Relaxed structures: WMoN2

Films of WMoN2 with (100) faces were cut to different thicknesses. Each has the bulk's composition, and bare surfaces. Indices refer to the conventional cell of the ordered crystal (Imm2). On the hexagonal axes of the simpler crystal in which Mo and W aren't told apart, (100) is of the type {11-20}. The in-plane lattice was held at the bulk's, and all atoms relaxed.

WMoN2 (Imm2), relaxed in PBEsol (Quantum ESPRESSO):
{"group": "Imm2", "cell": {"a": 2.844, "b": 11.395, "c": 4.928}, "sites": [["Mo", "4d", 0, 0.1239, 0.9996], ["N", "2a", 0, 0, 0.3389], ["N", "2b", 0, 0.5, 0.3283], ["N", "4d", 0, 0.2481, 0.3327], ["W", "4d", 0, 0.3742, 0.0007]]}

The (100) surface of WMoN2 (Imm2), 4.3 Å film, relaxed in PBEsol (Quantum ESPRESSO):
24
Lattice="4.9277 0 0 0 11.3947 0 0 0 15.8472" pbc="T T F"
N 0.863 0 6.591
N 0.87 2.858 6.583
W 2.335 4.266 6.649
N 0.881 5.697 6.571
W 2.335 7.129 6.649
N 0.87 8.537 6.583
Mo 2.371 1.42 6.667
Mo 2.371 9.974 6.667
N 3.399 0 7.924
W 0.06 1.431 7.924
N 3.366 2.861 7.924
Mo 0.022 4.281 7.924
N 3.332 5.697 7.924
Mo 0.022 7.113 7.924
N 3.366 8.534 7.924
W 0.06 9.963 7.924
Mo 2.371 1.42 9.181
W 2.335 4.266 9.198
W 2.335 7.129 9.198
Mo 2.371 9.974 9.181
N 0.863 0 9.256
N 0.87 2.858 9.264
N 0.881 5.697 9.276
N 0.87 8.537 9.264

The (100) surface of WMoN2 (Imm2), 5.7 Å film, relaxed in PBEsol (Quantum ESPRESSO):
32
Lattice="4.9277 0 0 0 11.3947 0 0 0 17.2708" pbc="T T F"
N 0.86 0 6.561
N 0.877 2.87 6.579
N 0.892 5.697 6.599
N 0.877 8.525 6.579
Mo 2.362 1.43 6.672
W 2.351 4.278 6.697
W 2.351 7.117 6.697
Mo 2.362 9.965 6.672
W 0.018 1.431 7.834
W 0.018 9.963 7.834
N 3.343 0 7.858
N 3.322 2.857 7.905
Mo 0.012 4.28 7.905
N 3.302 5.697 7.949
Mo 0.012 7.115 7.905
N 3.322 8.538 7.905
N 0.838 0 9.322
Mo 2.476 1.417 9.365
N 0.858 2.841 9.366
W 2.482 4.266 9.437
N 0.879 5.697 9.413
W 2.482 7.129 9.437
N 0.858 8.554 9.366
Mo 2.476 9.977 9.365
W 4.814 1.419 10.574
Mo 4.826 4.267 10.599
Mo 4.826 7.127 10.599
W 4.814 9.975 10.574
N 3.356 0 10.672
N 3.341 2.828 10.692
N 3.324 5.697 10.71
N 3.341 8.567 10.692

The (100) surface of WMoN2 (Imm2), 7.1 Å film, relaxed in PBEsol (Quantum ESPRESSO):
40
Lattice="4.9277 0 0 0 11.3947 0 0 0 18.6944" pbc="T T F"
N 0.832 0 6.58
N 0.85 2.859 6.567
N 0.87 5.697 6.553
N 0.85 8.536 6.567
Mo 2.359 1.422 6.663
W 2.334 4.27 6.651
W 2.334 7.125 6.651
Mo 2.359 9.973 6.663
N 3.349 0 7.903
W 0.034 1.432 7.858
N 3.325 2.859 7.911
Mo 0.018 4.28 7.884
N 3.303 5.697 7.921
Mo 0.018 7.114 7.884
N 3.325 8.536 7.911
W 0.034 9.963 7.858
N 0.81 0 9.347
Mo 2.515 1.417 9.347
N 0.825 2.834 9.347
W 2.491 4.265 9.347
N 0.84 5.697 9.347
W 2.491 7.129 9.347
N 0.825 8.561 9.347
Mo 2.515 9.978 9.347
N 3.349 0 10.792
W 0.034 1.432 10.836
N 3.325 2.859 10.783
Mo 0.018 4.28 10.811
N 3.303 5.697 10.773
Mo 0.018 7.114 10.811
N 3.325 8.536 10.783
W 0.034 9.963 10.836
Mo 2.359 1.422 12.031
W 2.334 4.27 12.043
W 2.334 7.125 12.043
Mo 2.359 9.973 12.031
N 0.832 0 12.114
N 0.85 2.859 12.127
N 0.87 5.697 12.142
N 0.85 8.536 12.127
